SrCaO2 (P4/nmm)

SrCaO2 was modelled from SrO (Fm-3m) by making a 2 + 2 superlattice of Sr and Ca (001) planes.

How was it computed?
The geometry is from r2SCAN (VASP, 520 eV cutoff) under symmetry constraints. Single-point runs followed with the hybrid HSE06 (Quantum ESPRESSO).

Computing times, on virtual CPUs of a shared Intel Xeon server
Method | k-points | One run
r2SCAN (VASP) | 7×7×3 | not given
MVS (VASP) | 7×7×3 | not given
revTPSS (VASP) | 7×7×3 | not given
HSE06 (Quantum ESPRESSO) | 4×4×2 | 4 min on 16 CPUs
RS-DDH (VASP) | 4×4×2 | not given
HSE06+BSE (VASP) | 6×6×2 | not given
One run is the wall time to compute the 8-atom cell from scratch, at fixed geometry with those k-points, plus any analysis of its bands, orbitals and charges, which differs between methods. One run of RS-DDH (VASP) leaves out the run for its permittivity. The time of a method with +BSE in its name includes its semilocal bands and screening, but not the run whose gap it borrows.

For the thermal conductivity, force constants were fitted to randomly displaced supercells, with k-meshes of their own, for the phonons' Boltzmann equation with three-phonon, four-phonon and isotope scattering. The crystal is perfect, ordered and at its 0 K volume, and conduction and scattering by electrons are left out. With r2SCAN or PBEsol, half of about 90 measured crystals came within a fifth and nine in ten within a factor of 2, not counting the softest and most anharmonic, for which no value is given. Heat that tunnels between modes is added, by Wigner's formula. Where no program gave Born charges under r2SCAN, PBEsol's were used, which in eleven tests changed a value by up to 4%. A random alloy can conduct several times less than an ordered one, and tens of times less if its masses differ widely. A learned potential lacks long-range dipole forces, and is typically 10 to 25% from DFT.

Where are the atoms?
The crystal is tetragonal, P4/nmm (No. 129, origin choice 1), with a = 3.546 Å, c = 9.972 Å. Its sites are O 2c (1/2, 0, 0.116), 2c (0, 1/2, 0.364); Ca 2c (0, 1/2, 0.118); Sr 2c (1/2, 0, 0.368).

What is known of its stability?
At 0 K, r2SCAN finds no imaginary vibration at the zone centre.

What does the calculation predict?
Method | Band gap (eV) | Formation energy (eV/atom) | Volume per atom (Å³) | Mean lattice thermal conductivity at 300 K (W/(m K))
r2SCAN | 3.91 | −3.095 | 15.67 | 7.96
HSE06 | 4.93 | n/a | n/a | n/a

In r2SCAN the gap is direct in this ordered cell; the valence edge is mainly O p; the conduction edge is mainly Sr d and Ca d. Excitons were added by the Bethe-Salpeter equation (HSE06+BSE, in VASP), on PBEsol bands moved rigidly to the gap of HSE06. The equation's k-mesh and limited bands can put its refractive index 5% off, or 10% near the absorption edge. HSE06's gap is often 1 to 3 eV too narrow in a wide-gap crystal, and about 1 eV in a thin film, which puts the excitons too low by as much, and an index up to 15% too high. In HSE06+BSE, the mean refractive index at 589 nm is 2.07.